Relaxed structures: Ca5Ge3H

Shear strain was applied to Ca5Ge3H between [100] and [001]. The strain is the decrease of the right angle between them, in hundredths of a radian. Indices refer to the conventional cell of the ordered crystal (I4/mcm). Only the atoms relaxed in the strained cells.

Ca5Ge3H (I4/mcm), relaxed in PBE (Quantum ESPRESSO):
{"group": "I4/mcm", "cell": {"a": 7.756, "c": 14.509}, "sites": [["Ca", "4c", 0, 0, 0], ["Ca", "16l", 0.1661, 0.3339, 0.1494], ["Ge", "4a", 0, 0, 0.25], ["Ge", "8h", 0.1176, 0.3824, 0.5], ["H", "4b", 0, 0.5, 0.25]]}

Ca5Ge3H (I4/mcm), relaxed in r2SCAN+D3(BJ) (VASP):
{"group": "I4/mcm", "cell": {"a": 7.686, "c": 14.333}, "sites": [["Ca", "4c", 0, 0, 0], ["Ca", "16l", 0.1673, 0.3327, 0.1492], ["Ge", "4a", 0, 0, 0.25], ["Ge", "8h", 0.1168, 0.3832, 0.5], ["H", "4b", 0, 0.5, 0.25]]}

Ca5Ge3H (I4/mcm), relaxed in PBE+D3(BJ) (CP2K):
{"group": "I4/mcm", "cell": {"a": 7.713, "c": 14.401}, "sites": [["Ca", "4c", 0, 0, 0], ["Ca", "16l", 0.1669, 0.3331, 0.1499], ["Ge", "4a", 0, 0, 0.25], ["Ge", "8h", 0.1181, 0.3819, 0.5], ["H", "4b", 0, 0.5, 0.25]]}

Ca5Ge3H (I4/mcm), +2.25% shear strain between [100] and [001], relaxed in PBE (Quantum ESPRESSO):
{"group": "C2/c", "cell": {"a": 16.298, "b": 7.756, "c": 7.757, "beta": 117.12}, "sites": [["Ca", "4d", 0.25, 0.25, 0.5], ["Ca", "8f", 0.1004, 0.084, 0.0178], ["Ca", "8f", 0.1009, 0.4165, 0.6861], ["Ge", "4e", 0, 0.2497, 0.25], ["Ge", "8f", 0.2495, 0.3676, 0.1172], ["H", "4e", 0, 0.2475, 0.75]]}

Ca5Ge3H (I4/mcm), +2.25% shear strain between [100] and [001], relaxed in PBE+D3(BJ) (CP2K):
{"group": "C2/c", "cell": {"a": 16.184, "b": 7.713, "c": 7.714, "beta": 117.17}, "sites": [["Ca", "4d", 0.25, 0.25, 0.5], ["Ca", "8f", 0.1, 0.0831, 0.018], ["Ca", "8f", 0.1003, 0.417, 0.6847], ["Ge", "4e", 0, 0.25, 0.25], ["Ge", "8f", 0.2496, 0.3681, 0.1177], ["H", "4e", 0, 0.2472, 0.75]]}

Ca5Ge3H (I4/mcm), +4.5% shear strain between [100] and [001], relaxed in PBE (Quantum ESPRESSO):
{"group": "C2/c", "cell": {"a": 16.146, "b": 7.756, "c": 7.758, "beta": 116.11}, "sites": [["Ca", "4d", 0.25, 0.25, 0.5], ["Ca", "8f", 0.1002, 0.084, 0.0186], ["Ca", "8f", 0.1012, 0.4168, 0.6879], ["Ge", "4e", 0, 0.2494, 0.25], ["Ge", "8f", 0.2491, 0.3675, 0.1169], ["H", "4e", 0, 0.245, 0.75]]}

Ca5Ge3H (I4/mcm), +4.5% shear strain between [100] and [001], relaxed in PBE+D3(BJ) (CP2K):
{"group": "C2/c", "cell": {"a": 16.032, "b": 7.713, "c": 7.715, "beta": 116.16}, "sites": [["Ca", "4d", 0.25, 0.25, 0.5], ["Ca", "8f", 0.0999, 0.0831, 0.019], ["Ca", "8f", 0.1004, 0.4171, 0.6862], ["Ge", "4e", 0, 0.25, 0.25], ["Ge", "8f", 0.2491, 0.368, 0.1174], ["H", "4e", 0, 0.2444, 0.75]]}

Ca5Ge3H (I4/mcm), +6.75% shear strain between [100] and [001], relaxed in PBE (Quantum ESPRESSO):
{"group": "C2/c", "cell": {"a": 15.993, "b": 7.756, "c": 7.761, "beta": 115.09}, "sites": [["Ca", "4d", 0.25, 0.25, 0.5], ["Ca", "8f", 0.1, 0.084, 0.0194], ["Ca", "8f", 0.1014, 0.4173, 0.6898], ["Ge", "4e", 0, 0.2493, 0.25], ["Ge", "8f", 0.2486, 0.3673, 0.1166], ["H", "4e", 0, 0.2424, 0.75]]}

Ca5Ge3H (I4/mcm), +6.75% shear strain between [100] and [001], relaxed in r2SCAN+D3(BJ) (VASP):
{"group": "C2/c", "cell": {"a": 15.809, "b": 7.686, "c": 7.69, "beta": 115.17}, "sites": [["Ca", "4d", 0.25, 0.25, 0.5], ["Ca", "8f", 0.1002, 0.0819, 0.0212], ["Ca", "8f", 0.1014, 0.417, 0.6891], ["Ge", "4e", 0, 0.2499, 0.25], ["Ge", "8f", 0.2485, 0.3666, 0.1157], ["H", "4e", 0, 0.2405, 0.75]]}

Ca5Ge3H (I4/mcm), +6.75% shear strain between [100] and [001], relaxed in PBE+D3(BJ) (CP2K):
{"group": "C2/c", "cell": {"a": 15.881, "b": 7.713, "c": 7.718, "beta": 115.14}, "sites": [["Ca", "4d", 0.25, 0.25, 0.5], ["Ca", "8f", 0.0998, 0.0829, 0.0199], ["Ca", "8f", 0.1006, 0.4173, 0.6879], ["Ge", "4e", 0, 0.2501, 0.25], ["Ge", "8f", 0.2487, 0.3679, 0.1172], ["H", "4e", 0, 0.2416, 0.75]]}
